Relaxed structures from a DFT study of 3C-SiC (F-43m) with Te on 3.12% of the C sites (1.5×10²¹ cm⁻³); periodic array of neutral dopants, at the undoped r2SCAN lattice

They can include metastable forms, forms that only their symmetry keeps from distorting, and reference structures, such as a clean host or a free molecule. Many lattices were held, and may come from another functional.

A doped cell (31 C, 32 Si and 1 Te atoms), relaxed in r2SCAN on the undoped crystal's lattice:
64
Lattice="8.7134 0 0 0 8.7134 0 0 0 8.7134" pbc="T T T"
Si 4.372 0.006 0.006
Si 2.184 2.194 0.006
Si 6.503 2.21 0.01
Si 4.388 4.325 0.01
Si 8.707 4.341 0.006
Si 6.52 6.529 0.006
Si 8.444 0.269 0.269
Si 2.448 6.266 0.269
C 1.097 1.143 1.143
C 5.442 1.094 1.094
C 3.272 3.264 1.094
C 7.619 3.271 1.094
C 1.081 5.392 1.143
C 5.449 5.441 1.094
C 3.321 7.632 1.143
C 7.57 7.616 1.143
Si 2.184 0.006 2.194
Si 6.503 0.01 2.21
Si 4.357 2.178 2.178
Si 8.704 2.21 2.21
Si 2.188 4.325 2.21
Si 6.535 4.357 2.178
Si 4.388 6.525 2.21
Si 8.707 6.529 2.194
C 3.272 1.094 3.264
C 7.619 1.094 3.271
C 1.089 3.268 3.268
C 5.446 3.268 3.268
C 3.272 5.441 3.271
C 7.619 5.441 3.264
C 1.089 7.624 3.268
C 5.446 7.624 3.268
Si 4.388 0.01 4.325
Si 8.707 0.006 4.341
Si 2.188 2.21 4.325
Si 8.704 4.325 4.325
Si 2.184 6.529 4.341
Si 6.503 6.525 4.325
Si 6.535 2.178 4.357
Si 4.357 4.357 4.357
C 1.081 1.143 5.392
C 5.449 1.094 5.441
C 3.272 3.271 5.441
C 7.619 3.264 5.441
C 1.097 5.392 5.392
C 5.442 5.441 5.441
C 3.321 7.616 5.392
C 7.57 7.632 5.392
Si 2.448 0.269 6.266
Si 8.444 6.266 6.266
Si 6.52 0.006 6.529
Si 4.388 2.21 6.525
Si 8.707 2.194 6.529
Si 2.184 4.341 6.529
Si 6.503 4.325 6.525
Si 4.372 6.529 6.529
C 3.321 1.143 7.632
C 7.57 1.143 7.616
C 1.089 3.268 7.624
C 5.446 3.268 7.624
C 3.321 5.392 7.616
C 7.57 5.392 7.632
Te 1.089 7.624 7.624
C 5.446 7.624 7.624
